Relaxed structures: Al3NAs2

In Al3NAs2, one As atom in 10 was replaced by O or Si. All runs used one cell of 30 atoms, in which the atoms and the lattice relaxed.

O substituting for As in Al3NAs2 (I-4m2), 1 in 10, relaxed in PBE (VASP):
30
Lattice="-3.6297 -7.1472 0 7.2585 -3.5732 0 -1.8144 5.3602 8.1001" pbc="T T T"
N 3.678 -7.129 0.003
N 0 -3.574 0.023
N 3.58 -3.592 0.003
Al 1.806 -7.532 0.849
Al 5.452 -3.189 0.849
Al -1.815 -7.147 0.898
Al 1.813 -3.672 0.92
Al -1.814 -3.475 0.92
As 1.766 -5.645 2.421
As -1.766 -1.502 2.421
As -2.018 -5.307 2.493
As 2.017 -1.84 2.493
O 5.444 -1.787 3.118
Al -0.096 -5.401 3.954
Al 3.629 -5.36 3.956
Al 3.92 -1.798 3.994
Al 0.095 -1.746 3.954
Al -0.291 1.798 3.994
As 0 -3.574 5.512
As -3.587 -3.574 5.593
As 3.586 -3.574 5.593
As 0.002 0.012 5.607
As 3.627 -0.011 5.607
Al -1.757 -3.589 7.226
Al 1.757 -3.558 7.226
Al -1.835 -0.029 7.202
Al 1.815 0 7.229
Al -1.794 3.602 7.202
N -5.39 -1.784 8.098
N -1.869 -1.79 8.098

Si substituting for As in Al3NAs2 (I-4m2), 1 in 10, spin-polarized, relaxed in PBE (VASP):
30
Lattice="-3.7841 -7.3542 0 7.5636 -3.6744 0 -1.8897 5.5143 7.8418" pbc="T T T"
N -0.001 -3.677 0.006
Al -1.893 -7.354 0.833
Al 1.889 -7.416 0.785
Al -1.884 -3.656 0.836
Al 1.882 -3.697 0.836
Al 5.672 -3.611 0.785
As 1.9 -5.582 2.418
As -1.861 -5.498 2.423
As 1.859 -1.855 2.423
As -1.902 -1.772 2.418
Si 5.673 -1.837 2.452
Al 0.019 -5.524 3.926
Al 3.781 -5.514 3.927
Al -0.021 -1.829 3.926
Al 3.785 -1.83 3.886
Al -0.003 1.831 3.886
As -3.769 -3.692 5.461
As -0.001 -3.677 5.477
As 3.768 -3.662 5.461
As 0.005 0.007 5.479
As 3.778 -0.006 5.479
Al -1.901 -3.68 6.996
Al 1.899 -3.674 6.996
Al -1.903 -0.001 6.974
Al 1.891 0.001 6.993
Al -1.878 3.677 6.974
N -5.655 -1.844 7.83
N -1.911 -1.834 7.83
N 1.921 -1.832 7.839
N 1.862 1.833 7.839
